Computed properties of Ga4P2SbAs (Pm)

This crystal was built from Ga2PAs (Cm; itself made from GaAs by substitution) by making a 2 + 2 superlattice of As and Sb (100) planes ({0001} on the underlying hexagonal axes).

Method
Structure relaxed by PBEsol in the program VASP. Relaxed separately: the machine-learned potential PET-OMAD-S.

Computing times, on virtual CPUs of a shared server
Method | k-points | One run
PBEsol (VASP) | 6×4×2 | 3.3 min on 6 CPUs
PET-OMAD-S | n/a | under 1 s on 1 CPU
One run is the wall time to compute the 16-atom cell from scratch, at fixed geometry with those k-points, plus any analysis of its bands, orbitals and charges, which differs between methods.

The formation energy's elemental references include orthorhombic P.

Structure
The crystal is monoclinic (Pm). Its primitive cell in POSCAR format:
Ga4P2SbAs
1.0
0 -3.9915 0
-6.9054 0 -0.0112
-0.0351 0 -13.148
P Ga Sb As
4 8 2 2
Direct
0.5 0.1603 0.6804
0 0.6674 0.187
0.5 0.8385 0.945
0 0.3316 0.4372
0.5 0.1519 0.0099
0 0.6613 0.4893
0 0.3114 0.7372
0.5 0.8265 0.2453
0.5 0.1674 0.4971
0 0.6835 0.0046
0.5 0.8547 0.7629
0 0.3412 0.2544
0 0.3319 0.9346
0 0.6719 0.6869
0.5 0.8317 0.4302
0.5 0.1687 0.194

Stability
At 0 K, PET-OMAD-S finds no imaginary vibration in a supercell of 64 atoms.

Properties
Method | Band gap (eV) | Formation energy (eV/atom) | Volume per atom (Å³) | Bulk modulus (GPa)
PBEsol | 0.23 | −0.254 | 22.65 | n/a
PET-OMAD-S | n/a | −0.267 | 22.64 | 66

The PBEsol gap is so narrow that the bands may be crossed or inverted. Local-orbital revPBE+D3(BJ) in the program CP2K has no result, as it failed a test of convergence.